Relaxed structures: AuAl2

Shear strain was applied to AuAl2 between [001] and [110]. The strain is the decrease of the right angle between them, in hundredths of a radian. Only the atoms relaxed in the strained cells.

AuAl2 (Fm-3m), relaxed in rMS-RPBEl (VASP):
{"group": "Fm-3m", "cell": {"a": 6.033}, "sites": [["Al", "8c", 0.25, 0.25, 0.25], ["Au", "4a", 0, 0, 0]]}

AuAl2 (Fm-3m), +1.5% shear strain between [001] and [110], relaxed in r2SCAN (VASP):
{"group": "C2/m", "cell": {"a": 7.303, "b": 4.246, "c": 4.246, "beta": 124.69}, "sites": [["Al", "4i", 0.2499, 0.5, 0.2536], ["Au", "2a", 0, 0, 0]]}

AuAl2 (Fm-3m), +1.5% shear strain between [001] and [110], relaxed in PBEsol (GPAW):
{"group": "C2/m", "cell": {"a": 7.311, "b": 4.251, "c": 4.251, "beta": 124.69}, "sites": [["Al", "4i", 0.2499, 0.5, 0.2536], ["Au", "2a", 0, 0, 0]]}

AuAl2 (Fm-3m), +1.5% shear strain between [001] and [110], relaxed in SCAN (VASP):
{"group": "C2/m", "cell": {"a": 7.255, "b": 4.218, "c": 4.218, "beta": 124.69}, "sites": [["Al", "4i", 0.2499, 0.5, 0.2531], ["Au", "2a", 0, 0, 0]]}

AuAl2 (Fm-3m), +3% shear strain between [001] and [110], relaxed in r2SCAN (VASP):
{"group": "C2/m", "cell": {"a": 7.251, "b": 4.246, "c": 4.247, "beta": 124.11}, "sites": [["Al", "4i", 0.2498, 0.5, 0.2569], ["Au", "2a", 0, 0, 0]]}

AuAl2 (Fm-3m), +3% shear strain between [001] and [110], relaxed in PBEsol (GPAW):
{"group": "C2/m", "cell": {"a": 7.259, "b": 4.251, "c": 4.251, "beta": 124.11}, "sites": [["Al", "4i", 0.2499, 0.5, 0.257], ["Au", "2a", 0, 0, 0]]}

AuAl2 (Fm-3m), +3% shear strain between [001] and [110], relaxed in SCAN (VASP):
{"group": "C2/m", "cell": {"a": 7.203, "b": 4.218, "c": 4.219, "beta": 124.11}, "sites": [["Al", "4i", 0.2498, 0.5, 0.2559], ["Au", "2a", 0, 0, 0]]}

AuAl2 (Fm-3m), +4.5% shear strain between [001] and [110], relaxed in r2SCAN (VASP):
{"group": "C2/m", "cell": {"a": 7.199, "b": 4.246, "c": 4.247, "beta": 123.54}, "sites": [["Al", "4i", 0.2498, 0.5, 0.26], ["Au", "2a", 0, 0, 0]]}

AuAl2 (Fm-3m), +4.5% shear strain between [001] and [110], relaxed in PBEsol (GPAW):
{"group": "C2/m", "cell": {"a": 7.207, "b": 4.251, "c": 4.252, "beta": 123.54}, "sites": [["Al", "4i", 0.2498, 0.5, 0.26], ["Au", "2a", 0, 0, 0]]}

AuAl2 (Fm-3m), +4.5% shear strain between [001] and [110], relaxed in SCAN (VASP):
{"group": "C2/m", "cell": {"a": 7.151, "b": 4.218, "c": 4.219, "beta": 123.54}, "sites": [["Al", "4i", 0.2497, 0.5, 0.2585], ["Au", "2a", 0, 0, 0]]}

AuAl2 (Fm-3m), +4.5% shear strain between [001] and [110], relaxed in rMS-RPBEl (VASP):
{"group": "C2/m", "cell": {"a": 7.232, "b": 4.266, "c": 4.267, "beta": 123.54}, "sites": [["Al", "4i", 0.2498, 0.5, 0.2595], ["Au", "2a", 0, 0, 0]]}
